Relaxed structures: RbLiMgSe2

In RbLiMgSe2, every Mg atom was replaced by Ca or Hg. Each began in the structure of RbLiMgSe2, and the atoms and the lattice relaxed within its symmetry.

RbLiMgSe2 (I-4m2), relaxed in HSE06 (VASP):
{"group": "I-4m2", "cell": {"a": 4.296, "c": 14.309}, "sites": [["Li", "2c", 0, 0.5, 0.25], ["Mg", "2d", 0, 0.5, 0.75], ["Rb", "2a", 0, 0, 0], ["Se", "4e", 0, 0, 0.35]]}

RbLiMgSe2 (I-4m2), relaxed in rev-vdW-DF2 (Quantum ESPRESSO):
{"group": "I-4m2", "cell": {"a": 4.286, "c": 14.126}, "sites": [["Li", "2c", 0, 0.5, 0.25], ["Mg", "2d", 0, 0.5, 0.75], ["Rb", "2a", 0, 0, 0], ["Se", "4e", 0, 0, 0.3532]]}

RbLiCaSe2 (I-4m2), unstable to distortion according to a learned potential, relaxed in PBEsol (VASP):
{"group": "I-4m2", "cell": {"a": 4.561, "c": 14.314}, "sites": [["Ca", "2d", 0, 0.5, 0.75], ["Li", "2c", 0, 0.5, 0.25], ["Rb", "2a", 0, 0, 0], ["Se", "4e", 0, 0, 0.3565]]}

RbLiCaSe2 (I-4m2), unstable to distortion according to a learned potential, relaxed in r2SCAN (VASP):
{"group": "I-4m2", "cell": {"a": 4.61, "c": 14.554}, "sites": [["Ca", "2d", 0, 0.5, 0.75], ["Li", "2c", 0, 0.5, 0.25], ["Rb", "2a", 0, 0, 0], ["Se", "4e", 0, 0, 0.3547]]}

RbLiHgSe2 (I-4m2), relaxed in PBEsol (VASP):
{"group": "I-4m2", "cell": {"a": 4.307, "c": 14.119}, "sites": [["Hg", "2d", 0, 0.5, 0.75], ["Li", "2c", 0, 0.5, 0.25], ["Rb", "2a", 0, 0, 0], ["Se", "4e", 0, 0, 0.3629]]}

RbLiHgSe2 (I-4m2), relaxed in rev-vdW-DF2 (Quantum ESPRESSO):
{"group": "I-4m2", "cell": {"a": 4.343, "c": 14.23}, "sites": [["Hg", "2d", 0, 0.5, 0.75], ["Li", "2c", 0, 0.5, 0.25], ["Rb", "2a", 0, 0, 0], ["Se", "4e", 0, 0, 0.3639]]}
